Relaxed structures: TaPd3

In TaPd3, every Ta atom was replaced by V or Nb. Each began in the structure of TaPd3, and the atoms and the lattice relaxed within its symmetry.

VPd3 (I4/mmm), held on the lattice of TaPd3, spin-polarized, relaxed in PBEsol (VASP):
{"group": "I4/mmm", "cell": {"a": 3.875, "c": 7.952}, "sites": [["Pd", "2b", 0, 0, 0.5], ["Pd", "4d", 0, 0.5, 0.25], ["V", "2a", 0, 0, 0]]}
